Relaxed structures: InSe

In InSe, every Se atom was replaced by S or Te. Each began in the structure of InSe, and the atoms and the lattice relaxed within its symmetry.

InSe (P63/mmc), relaxed in PBE+D3(BJ) (GPAW):
{"group": "P6_3/mmc", "cell": {"a": 4.02, "c": 16.713}, "sites": [["In", "4f", "1/3", "2/3", 0.1668], ["Se", "4f", "1/3", "2/3", 0.5896]]}

InSe (P63/mmc), relaxed in PBE+D4+SOC (our DFT code):
{"group": "P6_3/mmc", "cell": {"a": 4.028, "c": 16.725}, "sites": [["In", "4f", "1/3", "2/3", 0.1666], ["Se", "4f", "1/3", "2/3", 0.5896]]}

InSe (P63/mmc), relaxed in r2SCAN+rVV10+SOC (our DFT code):
{"group": "P6_3/mmc", "cell": {"a": 4.016, "c": 16.931}, "sites": [["In", "4f", "1/3", "2/3", 0.1678], ["Se", "4f", "1/3", "2/3", 0.5928]]}

InSe (P63/mmc), relaxed in PBEsol+D3 (SIESTA):
{"group": "P6_3/mmc", "cell": {"a": 4.023, "c": 16.583}, "sites": [["In", "4f", "1/3", "2/3", 0.1667], ["Se", "4f", "1/3", "2/3", 0.5887]]}

InS (P63/mmc), relaxed in PBE+D3(BJ) (GPAW):
{"group": "P6_3/mmc", "cell": {"a": 3.869, "c": 16.123}, "sites": [["In", "4f", "1/3", "2/3", 0.1636], ["S", "4f", "1/3", "2/3", 0.5902]]}

InS (P63/mmc), relaxed in r2SCAN+rVV10+SOC (our DFT code):
{"group": "P6_3/mmc", "cell": {"a": 3.868, "c": 16.308}, "sites": [["In", "4f", "1/3", "2/3", 0.1645], ["S", "4f", "1/3", "2/3", 0.5928]]}

InTe (P63/mmc), relaxed in PBE+D3(BJ) (GPAW):
{"group": "P6_3/mmc", "cell": {"a": 4.296, "c": 17.523}, "sites": [["In", "4f", "1/3", "2/3", 0.1707], ["Te", "4f", "1/3", "2/3", 0.5906]]}

InTe (P63/mmc), relaxed in PBE+D4+SOC (our DFT code):
{"group": "P6_3/mmc", "cell": {"a": 4.311, "c": 17.537}, "sites": [["In", "4f", "1/3", "2/3", 0.1706], ["Te", "4f", "1/3", "2/3", 0.5904]]}

InTe (P63/mmc), relaxed in r2SCAN+rVV10+SOC (our DFT code):
{"group": "P6_3/mmc", "cell": {"a": 4.308, "c": 17.884}, "sites": [["In", "4f", "1/3", "2/3", 0.1723], ["Te", "4f", "1/3", "2/3", 0.595]]}

InTe (P63/mmc), relaxed in PBEsol+D3 (SIESTA):
{"group": "P6_3/mmc", "cell": {"a": 4.3, "c": 17.407}, "sites": [["In", "4f", "1/3", "2/3", 0.1709], ["Te", "4f", "1/3", "2/3", 0.5906]]}

InS (P63/mmc), held on the lattice of InSe, relaxed in PBE+D3(BJ) (GPAW):
{"group": "P6_3/mmc", "cell": {"a": 4.02, "c": 16.713}, "sites": [["In", "4f", "1/3", "2/3", 0.1657], ["S", "4f", "1/3", "2/3", 0.5992]]}

InS (P63/mmc), held on the lattice of InSe, relaxed in r2SCAN+rVV10+SOC (our DFT code):
{"group": "P6_3/mmc", "cell": {"a": 4.016, "c": 16.929}, "sites": [["In", "4f", "1/3", "2/3", 0.1669], ["S", "4f", "1/3", "2/3", 0.6022]]}
